Computed properties of Hf5S5Se3Te2 (Cm)

The starting structure is that of HfSSe (P3m1), with 2/5 of the Se replaced by Te in one ordered arrangement.

How was it computed?
HSE06+D3: hybrid DFT (VASP), gave the structure
r2SCAN+D3(BJ): meta-GGA DFT (our DFT code), relaxed for itself
r2SCAN: meta-GGA DFT (our DFT code), at the HSE06+D3 geometry
rVV10: plane-wave DFT (our DFT code), relaxed for itself

Computing times, on virtual CPUs of a shared AMD EPYC server
Method | k-points | One run
HSE06+D3 (VASP) | 3×2×3 | not given
rVV10 (our DFT code) | 9×4×9 | 2.1 min on 4 CPUs
r2SCAN+D3(BJ) (our DFT code) | 9×4×9 | 2.6 min on 6 CPUs
r2SCAN (our DFT code) | 9×4×9 | 2.8 min on 4 CPUs
One run is the wall time to compute the 15-atom cell from scratch, at fixed geometry with those k-points, plus any analysis of its bands, orbitals and charges, which differs between methods. Semilocal runs correct the energies, forces and stresses of HSE06+D3 (VASP) for a coarse k-mesh, and a single run's time leaves them out.

Spin-orbit coupling is left out of the properties listed below, though the crystal holds Te. The formation energy's elemental references include the S8 molecule. HSE06+D3 (VASP): In tests on layered crystals, this functional mostly had a layer's own lattice within 1%, but put the layers 2 to 3% too far apart. The HSE06+D3 k-mesh is coarse, which can put its gap about 0.1 eV off.

Where are the atoms?
The crystal is monoclinic (Cm). Its primitive cell in extended XYZ format, in Å:
15
Lattice="0 3.7232 0 -1.9243 0 8.8359 11.5188 -1.8616 0.0156" pbc="T T T"
S 1.708 1.862 4.668
S -0.944 0 6.439
S 7.936 0 8.198
S 7.158 1.862 1.139
S 4.429 0 2.92
Se 10.572 1.862 2.421
Se 2.435 0 7.738
Se 1.729 1.862 0.672
Te 8.013 0 4.389
Te 5.257 1.862 6.178
Hf 3.324 0 5.207
Hf 0.695 1.862 6.998
Hf 9.567 1.862 8.779
Hf 8.816 0 1.658
Hf 6.062 1.862 3.409

What does the calculation predict?
Property | HSE06+D3 | r2SCAN+D3(BJ) | r2SCAN | rVV10
Band gap (eV) | 0.61 | 0.30 | 0.29 | 0.07
Formation energy (eV/atom) | n/a | −1.596 | n/a | −1.373
Volume per atom (Å³) | 25.27 | 25.00 | n/a | 25.43

In HSE06+D3 the gap is indirect.